Relaxed structures: BeCo

One point defect at a time was put into BeCo: Co-on-Be antisite; Co vacancy; Be-on-Co antisite. The perfect cell has 32 atoms. Its lattice was held, and the atoms relaxed.

A neutral Co-on-Be antisite in BeCo (Pm-3m), 32-atom cell, spin-polarized, relaxed in PBE (VASP):
{"group": "Fm-3m", "cell": {"a": 10.364}, "sites": [["Be", "4b", 0, 0, 0.5], ["Be", "8c", 0.25, 0.25, 0.25], ["Be", "24d", 0, 0.25, 0.25], ["Be", "24e", 0, 0, 0.25], ["Co", "4a", 0, 0, 0], ["Co", "32f", 0.1251, 0.1251, 0.3749], ["Co", "32f", 0.1275, 0.1275, 0.1275]]}

A neutral Co vacancy in BeCo (Pm-3m), 32-atom cell, spin-polarized, relaxed in PBE (VASP):
{"group": "Fm-3m", "cell": {"a": 10.364}, "sites": [["Be", "32f", 0.1232, 0.1232, 0.1232], ["Be", "32f", 0.1268, 0.1268, 0.3732], ["Co", "4b", 0, 0, 0.5], ["Co", "8c", 0.25, 0.25, 0.25], ["Co", "24d", 0, 0.25, 0.25], ["Co", "24e", 0, 0, 0.2536]]}

A neutral Be-on-Co antisite in BeCo (Pm-3m), 32-atom cell, spin-polarized, relaxed in PBE (VASP):
{"group": "Fm-3m", "cell": {"a": 10.364}, "sites": [["Be", "4a", 0, 0, 0], ["Be", "32f", 0.1246, 0.1246, 0.3754], ["Be", "32f", 0.1268, 0.1268, 0.1268], ["Co", "4b", 0, 0, 0.5], ["Co", "8c", 0.25, 0.25, 0.25], ["Co", "24d", 0, 0.25, 0.25], ["Co", "24e", 0, 0, 0.2453]]}
